Relaxed structures: ZrTiGe4O12

Shear strain was applied to ZrTiGe4O12 between [001] and [010]. The strain is the decrease of the right angle between them, in hundredths of a radian. Indices refer to the conventional cell of the ordered crystal (C2). Only the atoms relaxed in the strained cells.

ZrTiGe4O12 (C2), +1.2% shear strain between [001] and [010], relaxed in PBE (GPAW) (doubtful):
18
Lattice="-1.773 -4.6103 -4.86 -1.7177 4.5894 -4.86 5.688 0.0341 0.0012" pbc="T T T"
O -2.336 -0.612 -8.673
O 0.392 0.591 -8.628
Ge -2.395 -0.767 -6.876
Ge 0.413 0.778 -6.842
O -2.245 -2.435 -6.333
O 1.741 -0.206 -6.194
O 0.564 2.431 -6.164
O -1.115 0.221 -6.142
Zr 3.911 -3.621 -4.854
Ti 1.122 3.59 -4.868
O 3.31 0.251 -3.577
O 0.461 -0.214 -3.517
O 1.657 2.444 -3.546
O 4.428 -2.387 -3.406
Ge 1.779 0.789 -2.87
Ge 4.598 -0.725 -2.846
O 1.807 0.587 -1.085
O 4.528 -0.579 -1.048

ZrTiGe4O12 (C2), +2.4% shear strain between [001] and [010], relaxed in PBE (GPAW) (doubtful):
18
Lattice="-1.8007 -4.6208 -4.86 -1.69 4.579 -4.86 5.688 0.0681 0.0012" pbc="T T T"
O -2.339 -0.622 -8.673
O 0.393 0.601 -8.625
Ge -2.392 -0.78 -6.877
Ge 0.411 0.78 -6.839
O -2.251 -2.451 -6.342
O 1.744 -0.195 -6.191
O 0.577 2.432 -6.161
O -1.115 0.214 -6.143
Ti 1.146 3.596 -4.875
Zr 3.881 -3.597 -4.849
O 3.306 0.268 -3.578
O 0.461 -0.21 -3.514
O 1.67 2.456 -3.542
O 4.422 -2.359 -3.414
Ge 1.774 0.8 -2.868
Ge 4.599 -0.699 -2.847
O 1.808 0.592 -1.083
O 4.525 -0.555 -1.048

ZrTiGe4O12 (C2), +3.6% shear strain between [001] and [010], relaxed in PBE (GPAW) (doubtful):
18
Lattice="-1.8283 -4.6312 -4.86 -1.6624 4.5685 -4.86 5.688 0.1022 0.0012" pbc="T T T"
O -2.342 -0.632 -8.675
O 0.395 0.611 -8.622
Ge -2.389 -0.794 -6.88
Ge 0.408 0.78 -6.836
O -2.256 -2.469 -6.354
O 1.746 -0.188 -6.187
O 0.589 2.431 -6.156
O -1.117 0.206 -6.144
Ti 1.17 3.601 -4.883
Zr 3.849 -3.571 -4.843
O 3.304 0.29 -3.577
O 0.463 -0.208 -3.51
O 1.682 2.47 -3.537
O -1.274 -2.43 -3.425
Ge 1.77 0.812 -2.864
Ge 4.601 -0.671 -2.849
O 1.809 0.597 -1.08
O 4.523 -0.531 -1.049
